Relaxed structures: Ni4Cu

In Ni4Cu, a fraction x of the Cu atoms was replaced by Au. Every composition used one cell of 10 atoms with 2 of these sites, and the atoms and the lattice relaxed.

Ni4Cu (C2/m), spin-polarized, relaxed in r2SCAN:
{"group": "C2/m", "cell": {"a": 4.276, "b": 12.384, "c": 2.471, "beta": 125.28}, "sites": [["Cu", "2a", 0, 0, 0], ["Ni", "4g", 0, 0.2009, 0], ["Ni", "4g", 0, 0.398, 0]]}

Ni4Cu (started in C2/m), spin-polarized, relaxed in PBEsol (doubtful: it relaxed to a cell whose proportions differ from the given one's by over 8%):
{"group": "Immm", "cell": {"a": 2.458, "b": 3.479, "c": 12.325}, "sites": [["Cu", "2a", 0, 0, 0], ["Ni", "4i", 0, 0, 0.2009], ["Ni", "4i", 0, 0, 0.3983]]}

Ni8CuAu (C2/m), spin-polarized, relaxed in PBEsol (doubtful: it relaxed to a cell whose proportions differ from the given one's by over 8%):
{"group": "C2/m", "cell": {"a": 4.311, "b": 12.718, "c": 4.309, "beta": 108.86}, "sites": [["Au", "2a", 0, 0, 0], ["Cu", "2d", 0, 0.5, 0.5], ["Ni", "4g", 0, 0.2043, 0], ["Ni", "4g", 0, 0.3923, 0], ["Ni", "4h", 0, 0.1083, 0.5], ["Ni", "4h", 0, 0.2985, 0.5]]}

Ni4Au (C2/m), spin-polarized, relaxed in r2SCAN:
{"group": "C2/m", "cell": {"a": 4.325, "b": 13.317, "c": 2.626, "beta": 127.38}, "sites": [["Au", "2a", 0, 0, 0], ["Ni", "4g", 0, 0.2047, 0], ["Ni", "4g", 0, 0.3842, 0]]}

Ni4Au (started in C2/m), spin-polarized, relaxed in PBEsol (doubtful: it relaxed to a cell whose proportions differ from the given one's by over 8%):
{"group": "Immm", "cell": {"a": 2.616, "b": 3.41, "c": 13.218}, "sites": [["Au", "2a", 0, 0, 0], ["Ni", "4i", 0, 0, 0.2044], ["Ni", "4i", 0, 0, 0.3857]]}
